Crystal record: Mg6IrPd2 (P-3m1)

Mg6IrPd2 was modelled from Mg6IrRh2 (P-3m1) by replacing Rh by Pd.

The geometry is from r2SCAN (our DFT code, 500 eV cutoff) under symmetry constraints. Values from the hybrid HSE06 (our DFT code) and PBEsol (our DFT code) follow a separate relaxation.

Computing times, on virtual CPUs of a shared AMD EPYC server
Method | k-points | One run
r2SCAN (our DFT code) | 9×9×4 | 65 s on 1 CPU
PBEsol (our DFT code) | 9×9×4 | 34 s on 1 CPU
LAK (VASP) | 9×9×4 | not given
HSE06 (our DFT code) | 9×9×4 | 92 s on 8 CPUs
One run is the wall time to compute the 9-atom cell from scratch, at fixed geometry with those k-points, plus any analysis of its bands, orbitals and charges, which differs between methods.

The resistivity is only the part that phonons cause in a perfect, ordered crystal, by the Boltzmann equation with harmonic phonons and no thermal expansion. In tests, half of 74 compounds measured 1.1 to 2 times r2SCAN's value, or 1.2 to 2.1 times PBEsol's, in part from their defects. A quarter measured more, carbides often several times as much, and a few about a third less than was computed. Spin-orbit coupling is left out, and can matter with Ir: in tests with Ta, W, Re, Ir and Pt, leaving it out put the resistivity 4 to 36% low. The mean over directions is the inverse of the mean conductivity, and is near a polycrystal's value. HSE06 tends to make a metal's bands too wide and its moments too large, so a GGA is often nearer to measurement.

Method | Formation energy (eV/atom) | Volume per atom (Å³) | Resistivity from phonons at 300 K (mean over directions), in μΩ cm | Bulk modulus (GPa)
r2SCAN | −0.407 | 17.14 | 9.38 | n/a
HSE06 | −0.476 | 17.27 | n/a | n/a
PBEsol | −0.365 | 16.99 | 10.03 | 75

It has no band gap in r2SCAN. It has none in HSE06 either.

At 0 K, r2SCAN finds no imaginary vibration in a supercell of 162 atoms.

The crystal is trigonal (P-3m1). Its primitive cell in POSCAR format:
Mg6IrPd2
1.0
4.5563 0 0
-2.2782 3.9459 0
0 0 8.5808
Mg Pd Ir
6 2 1
Direct
0 0 0.2981
0 0 0.7019
0.3333 0.6667 0.085
0.6667 0.3333 0.915
0.3333 0.6667 0.4371
0.6667 0.3333 0.5629
0.3333 0.6667 0.7592
0.6667 0.3333 0.2408
0 0 0